Tetragonal Ta2RuGe2 from first principles

This crystal was built from Hf2RuGe2 (P4/mbm) by replacing Hf by Ta.

How was it computed?
Our DFT code relaxed the cell in r2SCAN, with our DFT code's soft PAW datasets, plane waves to 500 eV, Gaussian smearing of 0.1 eV. A copy was also relaxed with the hybrid HSE06 (our DFT code), PBEsol (our DFT code) and the machine-learned potential PET-OMat-S.

Computing times, on virtual CPUs of a shared AMD EPYC server
Method | k-points | One run
r2SCAN (our DFT code) | 5×5×8 | 71 s on 1 CPU
r2SCAN (GPAW) | 5×5×8 | not given
PBEsol (our DFT code) | 5×5×8 | 21 s on 1 CPU
r2SCAN+SOC (our DFT code) | 5×5×8 | 61 s on 2 CPUs
HSE06 (our DFT code) | 5×5×8 | 60 s on 6 CPUs
HSE12 (our DFT code) | 5×5×8 | 71 s on 6 CPUs
PET-OMat-S | n/a | under 1 s on 1 CPU
PBEsol+DMFT (w2dynamics) | 8×6×6 | not given
One run is the wall time to compute the 10-atom cell from scratch, at fixed geometry with those k-points, plus any analysis of its bands, orbitals and charges, which differs between methods. DMFT's k-points and times are for primitive cells, which can have fewer atoms, and one run covers its bands and all the iterations of its loop.

HSE06 tends to make a metal's bands too wide and its moments too large, so a GGA is often nearer to measurement. The density of states is a broadened average over interpolated bands, and can be 20% or more from the value at the Fermi level itself.

Where are the atoms?
The crystal is tetragonal (P4/mbm). Its primitive cell in POSCAR format:
Ta2RuGe2
1.0
6.2021 0 0
0 6.2021 0
0 0 4.1336
Ge Ru Ta
4 2 4
Direct
0.3593 0.8593 0.5
0.6407 0.1407 0.5
0.1407 0.3593 0.5
0.8593 0.6407 0.5
0 0 0.5
0.5 0.5 0.5
0.159 0.659 0
0.841 0.3409 0
0.3409 0.159 0
0.659 0.841 0

What does the calculation predict?
Property | r2SCAN | HSE06 | PBEsol | PET-OMat-S
Formation energy (eV/atom) | −0.240 | −0.360 | −0.271 | −0.216
Volume per atom (Å³) | 15.90 | 15.81 | 15.70 | 16.19
Bulk modulus (GPa) | 210 | n/a | 212 | 188
Density of states at E_F (states/eV per atom) | 0.27 | 0.14 | 0.32 | n/a
Shear modulus (GPa) | 110 | n/a | 110 | 84
Debye temperature from elasticity (K) | 388 | n/a | 387 | 341
Highest phonon at Γ (cm⁻¹) | n/a | n/a | 334 | 315

It has no band gap in r2SCAN, and the states at the Fermi level are mainly Ta d. It has none in HSE06 either. Dynamical mean-field theory (PBEsol+DMFT in w2dynamics; U = 4.7 eV and J = 0.62 eV on Ru d) describes the paramagnet at 600 K. Such results depend on U and J. The paramagnet is a Fermi liquid. It has a mass enhancement of 1.0 and no large unscreened d moment.

What is known of its stability?
At 0 K, PBEsol finds no imaginary vibration at the zone centre.